Relaxed structures: Cr3Co

One point defect at a time was put into Cr3Co: Cr vacancy; Co-on-Cr antisite; Co vacancy. The perfect cell has 32 atoms. Its lattice was held, and the atoms relaxed.

Cr3Co (Pm-3n), spin-polarized, relaxed in r2SCAN:
{"group": "Pm-3n", "cell": {"a": 4.473}, "sites": [["Co", "2a", 0, 0, 0], ["Cr", "6d", 0, 0.25, 0.5]]}

Cr3Co (Pm-3n), spin-polarized, relaxed in r2SCAN+rVV10:
{"group": "Pm-3n", "cell": {"a": 4.461}, "sites": [["Co", "2a", 0, 0, 0], ["Cr", "6d", 0, 0.25, 0.5]]}

A neutral Cr vacancy in Cr3Co (Pm-3n), 32-atom cell, spin-polarized, relaxed in r2SCAN (doubtful):
{"group": "I-4m2", "cell": {"a": 8.946, "c": 8.946}, "sites": [["Co", "8i", 0, 0.2484, 0.3799], ["Co", "8i", 0, 0.2519, 0.8652], ["Cr", "2a", 0, 0, 0], ["Cr", "2b", 0, 0, 0.5], ["Cr", "2c", 0, 0.5, 0.25], ["Cr", "4e", 0, 0, 0.2514], ["Cr", "4f", 0, 0.5, 0.5222], ["Cr", "16j", 0.1244, 0.2524, 0.1223], ["Cr", "16j", 0.1275, 0.2469, 0.6271]]}

A neutral Cr vacancy in Cr3Co (Pm-3n), 32-atom cell, spin-polarized, relaxed in PBEsol:
{"group": "I-4m2", "cell": {"a": 8.872, "c": 8.872}, "sites": [["Co", "8i", 0, 0.2493, 0.3766], ["Co", "8i", 0, 0.2533, 0.8688], ["Cr", "2a", 0, 0, 0], ["Cr", "2b", 0, 0, 0.5], ["Cr", "2c", 0, 0.5, 0.25], ["Cr", "4e", 0, 0, 0.2509], ["Cr", "4f", 0, 0.5, 0.515], ["Cr", "16j", 0.1234, 0.2516, 0.1237], ["Cr", "16j", 0.1244, 0.2505, 0.6273]]}

A neutral Co-on-Cr antisite in Cr3Co (Pm-3n), 32-atom cell, spin-polarized, relaxed in r2SCAN (doubtful):
{"group": "I-4m2", "cell": {"a": 8.946, "c": 8.946}, "sites": [["Co", "2c", 0, 0.5, 0.25], ["Co", "8i", 0, 0.2495, 0.8747], ["Co", "8i", 0, 0.2531, 0.373], ["Cr", "2a", 0, 0, 0], ["Cr", "2b", 0, 0, 0.5], ["Cr", "2d", 0, 0.5, 0.75], ["Cr", "4e", 0, 0, 0.2498], ["Cr", "4f", 0, 0.5, 0.5046], ["Cr", "16j", 0.1259, 0.2501, 0.6247], ["Cr", "16j", 0.126, 0.2505, 0.125]]}

A neutral Co-on-Cr antisite in Cr3Co (Pm-3n), 32-atom cell, spin-polarized, relaxed in PBEsol:
{"group": "I-4m2", "cell": {"a": 8.872, "c": 8.872}, "sites": [["Co", "2d", 0, 0.5, 0.75], ["Co", "8i", 0, 0.2473, 0.3746], ["Co", "8i", 0, 0.2492, 0.8743], ["Cr", "2a", 0, 0, 0], ["Cr", "2b", 0, 0, 0.5], ["Cr", "2c", 0, 0.5, 0.25], ["Cr", "4e", 0, 0, 0.2498], ["Cr", "4f", 0, 0.5, 0.0045], ["Cr", "16j", 0.1247, 0.2531, 0.626], ["Cr", "16j", 0.125, 0.2512, 0.1253]]}

A neutral Co vacancy in Cr3Co (Pm-3n), 32-atom cell, spin-polarized, relaxed in r2SCAN:
{"group": "Im-3", "cell": {"a": 8.946}, "sites": [["Co", "6b", 0, 0, 0.5], ["Co", "8c", 0.25, 0.25, 0.25], ["Cr", "24g", 0, 0.1219, 0.2458], ["Cr", "24g", 0, 0.3762, 0.2512]]}

A neutral Co vacancy in Cr3Co (Pm-3n), 32-atom cell, spin-polarized, relaxed in PBEsol:
{"group": "Im-3", "cell": {"a": 8.872}, "sites": [["Co", "6b", 0, 0, 0.5], ["Co", "8c", 0.25, 0.25, 0.25], ["Cr", "24g", 0, 0.1219, 0.245], ["Cr", "24g", 0, 0.3753, 0.2513]]}

A neutral Co vacancy in Cr3Co (Pm-3n), 32-atom cell, spin-polarized, relaxed in r2SCAN+rVV10:
{"group": "Im-3", "cell": {"a": 8.923}, "sites": [["Co", "6b", 0, 0, 0.5], ["Co", "8c", 0.25, 0.25, 0.25], ["Cr", "24g", 0, 0.1219, 0.2456], ["Cr", "24g", 0, 0.3761, 0.2511]]}
